Sc2In2O (R-3m)

Sc2In2O was built from Sc2In2N (C2/m) by replacing N by O.

How was it computed?
The geometry is from r2SCAN (500 eV cutoff) under symmetry constraints. Values from PBEsol follow a separate relaxation.

Computing times, on virtual CPUs of a shared AMD EPYC server
Method | k-points | One run
r2SCAN | 13×13×13 | 68 s on 1 CPU
PBEsol | 13×13×13 | 59 s on 1 CPU
r2SCAN+rVV10 | 13×13×13 | 47 s on 1 CPU
HSE06 | 11×11×11 | 46 s on 12 CPUs
One run is the wall time to compute the 5-atom cell from scratch, at fixed geometry with those k-points, plus any analysis of its bands, orbitals and charges, which differs between methods.

The plasma energy is the unscreened one, from the bands' slopes on the Fermi surface, which was sampled on a fine grid of its own, and not on the k-mesh. It is not the plasmon's energy, which is shifted by transitions between bands. Among metals that have been measured, Drude fits to optical data mostly come within 10% of such values for simple and noble metals. They are up to about 40% lower for transition metals and their compounds, and lower still for strongly correlated ones. The mean over directions is a root mean square, and can be far from the value in any one direction: here the values in the basal plane and along c differ by a factor of up to 1.9. The product ρλ of resistivity and mean free path follows from the Fermi surface alone, which was sampled on a fine grid of its own, and not on the k-mesh. It assumes one mean free path λ for all electrons, and gives neither ρ nor λ by itself. The smaller it is, the less resistivity a thin film's or wire's surfaces add. As a guide to real films it is rough: among metals that have been measured, fits to resistivity against thickness match it for some, and are larger for most, at times tenfold. The mean over directions is a harmonic one, and can be far from the value in any one direction: here the values in the basal plane and along c differ by a factor of up to 2.9.

Where are the atoms?
data_Sc2In2O
_symmetry_space_group_name_H-M 'R-3m'
_symmetry_Int_Tables_number 166
_cell_length_a 3.289
_cell_length_b 3.289
_cell_length_c 30.018
_cell_angle_alpha 90
_cell_angle_beta 90
_cell_angle_gamma 120
loop_
_atom_site_label
_atom_site_fract_x
_atom_site_fract_y
_atom_site_fract_z
O1 0 0 0
Sc1 0 0 0.2939
In1 0 0 0.453

What is known of its stability?
At 0 K, PBEsol finds no imaginary vibration in a supercell of 625 atoms.

What does the calculation predict?
Property | r2SCAN | PBEsol
Formation energy (eV/atom) | −1.452 | −1.396
Volume per atom (Å³) | 18.75 | 18.24
Drude plasma energy (mean over directions), in eV | 5.01 | 4.94
Resistivity times mean free path, ρλ (mean over directions), in 10⁻¹⁶ Ω m² | 14.3 | 13.9

It has no band gap in r2SCAN, and the states at the Fermi level are mainly Sc d and In p. It has none in HSE06 either.